Na4TiSiF12 (R-3m)

This crystal was built from Na4MnSiF12 (R-3m; itself made from K2MnF6 by substitution) by replacing Mn by Ti.

Method
We optimised the atoms and lattice with plane-wave PBEsol in GPAW, keeping the symmetry. For comparison we relaxed it with the machine-learned potential MACE-MPA-0.

Computing times, on virtual CPUs of a shared server
Method | k-points | One run
PBEsol (GPAW) | 7×7×7 | 5 min on 8 CPUs
MACE-MPA-0 | n/a | under 1 s on 1 CPU
One run is the wall time to compute the 18-atom cell from scratch, at fixed geometry with those k-points, plus any analysis of its bands, orbitals and charges, which differs between methods.

A machine-learned potential finds that this structure, once disturbed, distorts and gains at least 77 meV per atom.

Structure
The crystal is trigonal (R-3m). Its primitive cell in POSCAR format:
Na4TiSiF12
1.0
-2.7106 4.6949 0
2.7106 4.6949 0
2.7106 -1.565 -8.8636
F Na Si Ti
12 4 1 1
Direct
0.2228 0.6118 0.6111
0.2228 0.1654 0.6111
0.757 0.3632 0.8772
0.757 0.8798 0.8772
0.2404 0.8798 0.8772
0.7764 0.6118 0.6111
0.243 0.1202 0.1228
0.243 0.6368 0.1228
0.7772 0.8346 0.3889
0.7772 0.3882 0.3889
0.2236 0.3882 0.3889
0.7596 0.1202 0.1228
0.2421 0.379 0.8631
0.7459 0.1271 0.6188
0.2541 0.8729 0.3812
0.7579 0.621 0.1369
0 0.5 0.5
0 0 0

Ti has 6 F at 1.86 Å; Si has 6 F at 1.71 Å.

Properties
Property | Method and value
Band gap (eV) | PBEsol gives 5.06
Formation energy (eV/atom) | PBEsol gives −3.051
Volume per atom (Å³) | PBEsol gives 12.53, MACE-MPA-0 gives 13.48

In PBEsol the gap is direct; the valence edge is mainly F p; the conduction edge is mainly Ti d.

Stability
At 0 K, MACE-MPA-0 finds it unstable, with imaginary vibration at the zone centre (down to 127i cm⁻¹).